Crystal record: CdMg2Zn2SeTe4 (Cm)

This crystal was modelled from HgZn4SeTe4 (R3m; itself made from ZnTe by substitution) by replacing 50% of the Zn by Mg in an ordered pattern, then replacing Hg by Cd.

How was it computed?
r2SCAN: meta-GGA DFT (VASP), gave the structure
HSE06: hybrid DFT (VASP), at the r2SCAN geometry
PBEsol: plane-wave DFT (VASP), relaxed for itself

Computing times, on virtual CPUs of a shared Intel Xeon server
Method | k-points | One run
r2SCAN (VASP) | 5×3×5 | 5.2 min on 16 CPUs
PBEsol (VASP) | 5×3×5 | 4.2 min on 4 CPUs
HSE06 (VASP) | 3×2×3 | 7.8 min on 16 CPUs
One run is the wall time to compute the 20-atom cell from scratch, at fixed geometry with those k-points, plus any analysis of its bands, orbitals and charges, which differs between methods.

Spin-orbit coupling is left out of the properties listed below, though the crystal holds Te.

Where are the atoms?
The crystal is monoclinic (Cm). Its primitive cell in extended XYZ format, in Å:
20
Lattice="0 0 4.41 -7.6715 0.0065 0 1.1683 -18.0447 -2.205" pbc="T T T"
Mg -2.614 -12.332 0
Mg -5.194 -9.196 0
Mg -0.033 -5.51 0
Mg -2.569 -1.878 0
Zn -6.492 -12.375 2.205
Zn -1.339 -9.156 2.205
Zn -3.866 -5.54 2.205
Zn -6.357 -1.88 2.205
Se -5.252 -11.751 0
Se -1.284 -11.63 2.205
Te -2.65 -15.118 0
Te -6.506 -15.016 2.205
Te -0.131 -8.281 0
Te -3.829 -8.203 2.205
Te -2.666 -4.654 0
Te -6.332 -4.54 2.205
Te -5.186 -0.961 0
Te -1.175 -0.964 2.205
Cd -0.083 -16.19 0
Cd -3.974 -16.185 2.205

What does the calculation predict?
Property | r2SCAN | HSE06 | PBEsol
Band gap (eV) | 1.30 | 1.72 | 0.79
Formation energy (eV/atom) | −0.792 | n/a | −0.594
Volume per atom (Å³) | 30.52 | n/a | 29.99
Harmonic-mean electron mass (m_e) | 0.174 | n/a | 0.124

In r2SCAN the gap is direct; the valence edge is mainly Te p.

What is known of its stability?
At 0 K, the machine-learned potential PET-OMat-S+D3(BJ) finds no imaginary vibration in a supercell of 40 atoms.